Ca4CdCuO6 (C2/m)

Ca4CdCuO6 was derived from Ca2CuO3 (Immm) by replacing 50% of the Cu by Cd in an ordered pattern.

We optimised the atoms and lattice with plane-wave r2SCAN in our DFT code, keeping the symmetry. For comparison we relaxed it with the hybrid HSE06 (our DFT code) and PBEsol (our DFT code).

Computing times, on virtual CPUs of a shared AMD EPYC server
Method | k-points | One run
r2SCAN (our DFT code) | 6×6×6 | 1.8 min on 2 CPUs
PBEsol (our DFT code) | 6×6×6 | 2.1 min on 1 CPU
TPSS (VASP) | 6×6×6 | not given
v2-sregTM (VASP) | 6×6×6 | not given
HSE06 (our DFT code) | 6×6×6 | 90 s on 8 CPUs
HSE03 (VASP) | 4×3×4 | not given
PBEsol+DMFT (w2dynamics) | 8×8×8 | not given
One run is the wall time to compute the 12-atom cell from scratch, at fixed geometry with those k-points, plus any analysis of its bands, orbitals and charges, which differs between methods. DMFT's k-points and times are for primitive cells, which can have fewer atoms, and one run covers its bands and all the iterations of its loop.

A machine-learned potential finds that this structure, once disturbed, distorts and gains at least 103 meV per atom. Bulk Ca4CdCuO6 was computed with parallel spins. At its relaxed geometry under PBEsol, the lower of two antiparallel starts ends within 15 meV per magnetic atom, so the true order is left open.

data_Ca4CdCuO6
_symmetry_space_group_name_H-M 'C2/m'
_symmetry_Int_Tables_number 12
_cell_length_a 5.099
_cell_length_b 12.582
_cell_length_c 5.068
_cell_angle_alpha 90
_cell_angle_beta 101.27
_cell_angle_gamma 90
loop_
_atom_site_label
_atom_site_fract_x
_atom_site_fract_y
_atom_site_fract_z
O1 0.2649 0 0.7316
O2 0 0.3386 0.5
O3 0 0.1712 0
Ca1 0 0.1554 0.5
Ca2 0 0.3488 0
Cd1 0 0 0
Cu1 0 0.5 0.5

At 0 K, r2SCAN finds it unstable, with imaginary vibration at the zone centre (down to 84i cm⁻¹).

Band gap (eV): r2SCAN gives 1.04, HSE06 gives 2.59, PBEsol gives 0.34
Formation energy (eV/atom): r2SCAN gives −2.354, HSE06 gives −2.154, PBEsol gives −2.187
Spin moment per atom (μB): r2SCAN gives 0.08, HSE06 gives 0.08, PBEsol gives 0.08
Volume per atom (Å³): r2SCAN gives 13.29, HSE06 gives 13.38, PBEsol gives 13.09

In r2SCAN the valence edge is mainly O p and Cu d; the conduction edge is mainly Cu d and O p. Dynamical mean-field theory (PBEsol+DMFT in w2dynamics; U = 9.4 eV and J = 0.98 eV on Cu d; a static U of 8 eV on O p) describes the paramagnet at 600 K. Such results depend on U and J, and a gap is typically 0.6 eV off. The paramagnet is an insulator, whose states are 29% Cu d just below the gap and 66% just above. It has a gap of about 2.0 eV and unscreened d moments of up to 0.8 μB.